Relaxed structures: TiRuIrAl

One point defect at a time was put into strained TiRuIrAl: Ir-on-Ti antisite; Ir-on-Ru antisite. The perfect cell has 32 atoms. Its lattice was held, and the atoms relaxed.

TiRuIrAl (Cmm2), under +3.6% of biaxial strain in the (110) plane, relaxed in PBEsol (Quantum ESPRESSO):
{"group": "Cmm2", "cell": {"a": 4.185, "b": 4.45, "c": 6.198}, "sites": [["Al", "2a", 0, 0, 0.5051], ["Ir", "2b", 0, 0.5, 0.2514], ["Ru", "2b", 0, 0.5, 0.7527], ["Ti", "2a", 0, 0, 0.9908]]}

A neutral Ir-on-Ti antisite in TiRuIrAl (Cmm2), under +3.6% of biaxial strain in the (110) plane, 32-atom cell, spin-polarized, relaxed in PBEsol (Quantum ESPRESSO):
32
Lattice="0 0 -8.3692 -6.1982 -4.4497 4.1846 -6.1982 4.4497 4.1846" pbc="T T T"
Ru -1.633 0 -6.272
Ir -4.543 -2.23 -4.185
Al -3.081 0 -4.185
Ti -0.091 0 -4.185
Ir -4.543 2.23 -4.185
Ti -6.253 -2.339 -2.184
Ti -6.253 2.339 -2.184
Al -9.262 -2.225 -2.094
Ru -7.714 0 -2.111
Ir -4.66 0 -2.113
Ru -1.633 0 -2.097
Al -9.262 2.225 -2.094
Ru -7.713 -2.235 0
Ir -4.664 -2.241 0
Al -9.211 0 0
Ti -6.236 0 0
Al -3.12 0 0
Ir -0.04 0 0
Ru -7.713 2.235 0
Ir -4.664 2.241 0
Al -9.262 -2.225 2.094
Ir -10.733 0 2.107
Ru -7.714 0 2.111
Ir -4.66 0 2.113
Al -9.262 2.225 2.094
Ti -6.253 -2.339 2.184
Ti -6.253 2.339 2.184
Ru -7.825 -2.243 4.185
Al -9.257 0 4.185
Ti -6.278 0 4.185
Ru -7.825 2.243 4.185
Ir -10.733 0 6.262

A neutral Ir-on-Ru antisite in TiRuIrAl (Cmm2), under +3.6% of biaxial strain in the (110) plane, 32-atom cell, relaxed in PBEsol (Quantum ESPRESSO):
32
Lattice="0 0 -8.3692 -6.1982 -4.4497 4.1846 -6.1982 4.4497 4.1846" pbc="T T T"
Ir -1.581 0 -6.277
Ir -4.631 -2.225 -4.184
Al -3.081 0 -4.168
Ti -0.041 0 -4.174
Ir -4.631 2.225 -4.184
Al -9.276 -2.206 -2.092
Ti -6.246 -2.217 -2.092
Ru -7.738 0 -2.092
Ir -4.641 0 -2.092
Ru -1.536 0 -2.092
Al -9.276 2.206 -2.092
Ti -6.246 2.217 -2.092
Ru -7.738 -2.234 -0.007
Ir -4.631 -2.225 0
Al -9.261 0 -0.002
Ti -6.255 0 0.001
Al -3.081 0 -0.016
Ti -0.041 0 -0.011
Ru -7.738 2.234 -0.007
Ir -4.631 2.225 0
Al -9.262 -2.23 2.092
Ti -6.255 -2.222 2.092
Ir -10.814 0 2.092
Ru -7.738 0 2.092
Ir -4.634 0 2.092
Al -9.262 2.23 2.092
Ti -6.255 2.222 2.092
Ru -7.738 -2.234 4.191
Al -9.261 0 4.186
Ti -6.255 0 4.183
Ru -7.738 2.234 4.191
Ir -10.832 0 6.277
